Relaxed structures: CH4N2O

In CH4N2O at 3 GPa, every N atom was replaced by P, As, Sb or Bi. Each began in the structure of CH4N2O, and the atoms and the lattice relaxed at 3 GPa within its symmetry.

CH4N2O (P-421m), at 3 GPa, relaxed in r2SCAN+D3(BJ):
{"group": "P-42_1m", "cell": {"a": 5.216, "c": 4.598}, "sites": [["C", "2c", 0, 0.5, 0.3115], ["H", "4e", 0.1552, 0.3448, 0.9438], ["H", "4e", 0.2257, 0.7257, 0.7259], ["N", "4e", 0.1553, 0.3447, 0.1633], ["O", "2c", 0, 0.5, 0.5872]]}

CH4N2O (P-421m), at 3 GPa, relaxed in r2SCAN+rVV10:
{"group": "P-42_1m", "cell": {"a": 5.208, "c": 4.596}, "sites": [["C", "2c", 0, 0.5, 0.3107], ["H", "4e", 0.1557, 0.3443, 0.9427], ["H", "4e", 0.2251, 0.7251, 0.726], ["N", "4e", 0.1557, 0.3443, 0.1626], ["O", "2c", 0, 0.5, 0.5867]]}

CH4P2O (P-421m), at 3 GPa, relaxed in r2SCAN+D3(BJ):
{"group": "P-42_1m", "cell": {"a": 6.132, "c": 5.064}, "sites": [["C", "2c", 0, 0.5, 0.3174], ["H", "4e", 0.1727, 0.3273, 0.8755], ["H", "4e", 0.188, 0.688, 0.6994], ["O", "2c", 0, 0.5, 0.5694], ["P", "4e", 0.175, 0.325, 0.1501]]}

CH4P2O (P-421m), at 3 GPa, relaxed in rVV10:
{"group": "P-42_1m", "cell": {"a": 6.162, "c": 5.072}, "sites": [["C", "2c", 0, 0.5, 0.3162], ["H", "4e", 0.1741, 0.3259, 0.8734], ["H", "4e", 0.187, 0.687, 0.6976], ["O", "2c", 0, 0.5, 0.5713], ["P", "4e", 0.1758, 0.3242, 0.1498]]}

CH4P2O (P-421m), at 3 GPa, relaxed in r2SCAN+rVV10:
{"group": "P-42_1m", "cell": {"a": 6.138, "c": 5.058}, "sites": [["C", "2c", 0, 0.5, 0.3176], ["H", "4e", 0.1728, 0.3272, 0.8751], ["H", "4e", 0.188, 0.688, 0.6985], ["O", "2c", 0, 0.5, 0.5701], ["P", "4e", 0.1751, 0.3249, 0.1503]]}

CH4As2O (P-421m), at 3 GPa, relaxed in r2SCAN+D3(BJ):
{"group": "P-42_1m", "cell": {"a": 6.033, "c": 5.643}, "sites": [["As", "4e", 0.2003, 0.2997, 0.1778], ["C", "2c", 0, 0.5, 0.2914], ["H", "4e", 0.1049, 0.6049, 0.637], ["H", "4e", 0.1711, 0.3289, 0.9173], ["O", "2c", 0, 0.5, 0.5456]]}

CH4As2O (P-421m), at 3 GPa, relaxed in rVV10:
{"group": "P-42_1m", "cell": {"a": 6.09, "c": 5.691}, "sites": [["As", "4e", 0.2019, 0.2981, 0.1744], ["C", "2c", 0, 0.5, 0.2857], ["H", "4e", 0.1039, 0.6039, 0.6339], ["H", "4e", 0.1732, 0.3268, 0.912], ["O", "2c", 0, 0.5, 0.5418]]}

CH4As2O (P-421m), at 3 GPa, relaxed in r2SCAN+rVV10:
{"group": "P-42_1m", "cell": {"a": 6.043, "c": 5.624}, "sites": [["As", "4e", 0.2002, 0.2998, 0.1768], ["C", "2c", 0, 0.5, 0.2905], ["H", "4e", 0.1048, 0.6048, 0.6372], ["H", "4e", 0.1715, 0.3285, 0.915], ["O", "2c", 0, 0.5, 0.5456]]}

CH4Bi2O (P-421m), at 3 GPa, relaxed in r2SCAN+D3(BJ):
{"group": "P-42_1m", "cell": {"a": 6.891, "c": 6.094}, "sites": [["Bi", "4e", 0.2376, 0.7376, 0.9988], ["C", "2c", 0, 0.5, 0.1879], ["H", "4e", 0.0379, 0.5379, 0.7447], ["H", "4e", 0.2302, 0.2698, 0.7124], ["O", "2c", 0, 0.5, 0.3797]]}

CH4Bi2O (P-421m), at 3 GPa, relaxed in rVV10:
{"group": "P-42_1m", "cell": {"a": 6.998, "c": 5.986}, "sites": [["Bi", "4e", 0.2422, 0.7422, 0.0031], ["C", "2c", 0, 0.5, 0.2036], ["H", "4e", 0.0377, 0.5377, 0.7657], ["H", "4e", 0.2302, 0.2698, 0.6961], ["O", "2c", 0, 0.5, 0.3997]]}

CH4Bi2O (P-421m), at 3 GPa, relaxed in r2SCAN+rVV10:
{"group": "P-42_1m", "cell": {"a": 6.881, "c": 6.094}, "sites": [["Bi", "4e", 0.2373, 0.7373, 0.9979], ["C", "2c", 0, 0.5, 0.1849], ["H", "4e", 0.038, 0.538, 0.7417], ["H", "4e", 0.2303, 0.2697, 0.7129], ["O", "2c", 0, 0.5, 0.3768]]}
